Relaxed structures: Si3GeC6

A uniaxial stress strained Si3GeC6 along [100]. Positive strain is tensile. Indices refer to the conventional cell of the ordered crystal (Cm). The atoms and the rest of the lattice relaxed, so that the only stress is the imposed one.

Si3GeC6 (Cm), -2.4% uniaxial strain along [100], relaxed in r2SCAN (VASP):
{"group": "Cm", "cell": {"a": 9.908, "b": 3.016, "c": 7.381, "beta": 118.48}, "sites": [["C", "2a", 0.0019, 0, 0.7326], ["C", "2a", 0.1081, 0.5, 0.3861], ["C", "2a", 0.1237, 0.5, 0.1823], ["C", "2a", 0.1715, 0, 0.7807], ["C", "2a", 0.2899, 0.5, 0.208], ["C", "2a", 0.4139, 0, 0.6123], ["Ge", "2a", 0.0135, 0, 0.0086], ["Si", "2a", 0.2046, 0, 0.5478], ["Si", "2a", 0.2679, 0.5, 0.9409], ["Si", "2a", 0.405, 0, 0.3506]]}

Si3GeC6 (Cm), -2.4% uniaxial strain along [100], relaxed in PBEsol (VASP):
{"group": "Cm", "cell": {"a": 9.899, "b": 3.005, "c": 7.377, "beta": 118.37}, "sites": [["C", "2a", 0.0012, 0, 0.7314], ["C", "2a", 0.1084, 0.5, 0.3843], ["C", "2a", 0.1241, 0.5, 0.1831], ["C", "2a", 0.17, 0, 0.7798], ["C", "2a", 0.2889, 0.5, 0.2084], ["C", "2a", 0.4154, 0, 0.6145], ["Ge", "2a", 0.0137, 0, 0.0082], ["Si", "2a", 0.2052, 0, 0.5482], ["Si", "2a", 0.2676, 0.5, 0.9411], ["Si", "2a", 0.4055, 0, 0.351]]}

Si3GeC6 (Cm), -1.2% uniaxial strain along [100], relaxed in r2SCAN (VASP):
{"group": "Cm", "cell": {"a": 10.03, "b": 3.015, "c": 7.393, "beta": 118.91}, "sites": [["C", "2a", 0.0025, 0, 0.7329], ["C", "2a", 0.1079, 0.5, 0.3859], ["C", "2a", 0.124, 0.5, 0.1822], ["C", "2a", 0.1711, 0, 0.7806], ["C", "2a", 0.2894, 0.5, 0.2081], ["C", "2a", 0.4138, 0, 0.6122], ["Ge", "2a", 0.0133, 0, 0.0082], ["Si", "2a", 0.2048, 0, 0.5481], ["Si", "2a", 0.2682, 0.5, 0.9412], ["Si", "2a", 0.405, 0, 0.3507]]}

Si3GeC6 (Cm), -1.2% uniaxial strain along [100], relaxed in PBEsol (VASP):
{"group": "Cm", "cell": {"a": 10.021, "b": 3.004, "c": 7.388, "beta": 118.83}, "sites": [["C", "2a", 0.0847, 0.5, 0.3855], ["C", "2a", 0.2117, 0, 0.7916], ["C", "2a", 0.3305, 0.5, 0.2204], ["C", "2a", 0.3756, 0, 0.817], ["C", "2a", 0.3918, 0, 0.6159], ["C", "2a", 0.4982, 0.5, 0.2684], ["Ge", "2a", 0.4865, 0.5, 0.9921], ["Si", "2a", 0.0944, 0.5, 0.649], ["Si", "2a", 0.232, 0, 0.0586], ["Si", "2a", 0.2945, 0.5, 0.4515]]}

Si3GeC6 (Cm), +1.2% uniaxial strain along [100], relaxed in r2SCAN (VASP):
{"group": "Cm", "cell": {"a": 10.274, "b": 3.013, "c": 7.422, "beta": 119.77}, "sites": [["C", "2a", 0.0036, 0, 0.7333], ["C", "2a", 0.1079, 0.5, 0.3856], ["C", "2a", 0.1245, 0.5, 0.182], ["C", "2a", 0.1702, 0, 0.7803], ["C", "2a", 0.2885, 0.5, 0.208], ["C", "2a", 0.4138, 0, 0.6123], ["Ge", "2a", 0.0131, 0, 0.0076], ["Si", "2a", 0.2051, 0, 0.5485], ["Si", "2a", 0.2686, 0.5, 0.9415], ["Si", "2a", 0.4047, 0, 0.3508]]}

Si3GeC6 (Cm), +1.2% uniaxial strain along [100], relaxed in PBEsol (VASP):
{"group": "Cm", "cell": {"a": 10.264, "b": 3.001, "c": 7.414, "beta": 119.72}, "sites": [["C", "2a", 0.0029, 0, 0.732], ["C", "2a", 0.108, 0.5, 0.3837], ["C", "2a", 0.125, 0.5, 0.183], ["C", "2a", 0.1685, 0, 0.7793], ["C", "2a", 0.2872, 0.5, 0.2083], ["C", "2a", 0.4153, 0, 0.6144], ["Ge", "2a", 0.0133, 0, 0.0073], ["Si", "2a", 0.2059, 0, 0.5492], ["Si", "2a", 0.2684, 0.5, 0.9418], ["Si", "2a", 0.4054, 0, 0.3509]]}

Si3GeC6 (Cm), +2.4% uniaxial strain along [100], relaxed in r2SCAN (VASP):
{"group": "Cm", "cell": {"a": 10.396, "b": 3.012, "c": 7.438, "beta": 120.19}, "sites": [["C", "2a", 0.0041, 0, 0.7336], ["C", "2a", 0.108, 0.5, 0.3855], ["C", "2a", 0.1247, 0.5, 0.182], ["C", "2a", 0.1699, 0, 0.7802], ["C", "2a", 0.288, 0.5, 0.2079], ["C", "2a", 0.4139, 0, 0.6124], ["Ge", "2a", 0.0131, 0, 0.0074], ["Si", "2a", 0.2052, 0, 0.5487], ["Si", "2a", 0.2687, 0.5, 0.9416], ["Si", "2a", 0.4044, 0, 0.3508]]}

Si3GeC6 (Cm), +2.4% uniaxial strain along [100], relaxed in PBEsol (VASP):
{"group": "Cm", "cell": {"a": 10.386, "b": 3.0, "c": 7.43, "beta": 120.16}, "sites": [["C", "2a", 0.0035, 0, 0.7323], ["C", "2a", 0.1081, 0.5, 0.3836], ["C", "2a", 0.1253, 0.5, 0.183], ["C", "2a", 0.1681, 0, 0.7791], ["C", "2a", 0.2867, 0.5, 0.2082], ["C", "2a", 0.4155, 0, 0.6145], ["Ge", "2a", 0.0132, 0, 0.007], ["Si", "2a", 0.206, 0, 0.5495], ["Si", "2a", 0.2684, 0.5, 0.9419], ["Si", "2a", 0.4052, 0, 0.3509]]}

Si3GeC6 (Cm), +2.4% uniaxial strain along [100], other dimensions held, relaxed in r2SCAN (VASP):
{"group": "Cm", "cell": {"a": 10.396, "b": 3.013, "c": 7.45, "beta": 119.92}, "sites": [["C", "2a", 0.0041, 0, 0.7336], ["C", "2a", 0.108, 0.5, 0.3855], ["C", "2a", 0.1247, 0.5, 0.182], ["C", "2a", 0.1699, 0, 0.7803], ["C", "2a", 0.288, 0.5, 0.2078], ["C", "2a", 0.414, 0, 0.6124], ["Ge", "2a", 0.0132, 0, 0.0076], ["Si", "2a", 0.2051, 0, 0.5485], ["Si", "2a", 0.2686, 0.5, 0.9415], ["Si", "2a", 0.4043, 0, 0.3507]]}

Si3GeC6 (Cm), +2.4% uniaxial strain along [100], other dimensions held, relaxed in PBEsol (VASP):
{"group": "Cm", "cell": {"a": 10.386, "b": 3.002, "c": 7.443, "beta": 119.85}, "sites": [["C", "2a", 0.0844, 0.5, 0.3855], ["C", "2a", 0.2134, 0, 0.792], ["C", "2a", 0.3319, 0.5, 0.2208], ["C", "2a", 0.3747, 0, 0.8169], ["C", "2a", 0.3919, 0, 0.6164], ["C", "2a", 0.4965, 0.5, 0.2676], ["Ge", "2a", 0.4867, 0.5, 0.9927], ["Si", "2a", 0.0949, 0.5, 0.6492], ["Si", "2a", 0.2316, 0, 0.0582], ["Si", "2a", 0.2941, 0.5, 0.4507]]}
